Relaxed structures: PtPdGeSi

Films of PtPdGeSi with (010) faces were cut to different thicknesses. Each has the bulk's composition, and bare surfaces. Indices refer to the conventional cell of the ordered crystal (Pmc21). The in-plane lattice was held at the bulk's, and all atoms relaxed.

The (010) surface of PtPdGeSi (Pmc21), 6.2 Å film, relaxed in PBE (GPAW):
8
Lattice="5.7285 0 0 0 3.6257 0 0 0 18.3273" pbc="T T F"
Pt 2.952 0 6.756
Ge 4.642 1.813 6.983
Si 0.977 0 8.01
Pd 2.885 1.813 8.964
Pd 0.021 1.813 9.363
Si 3.841 0 10.317
Ge 1.778 1.813 11.344
Pt 0.088 0 11.571
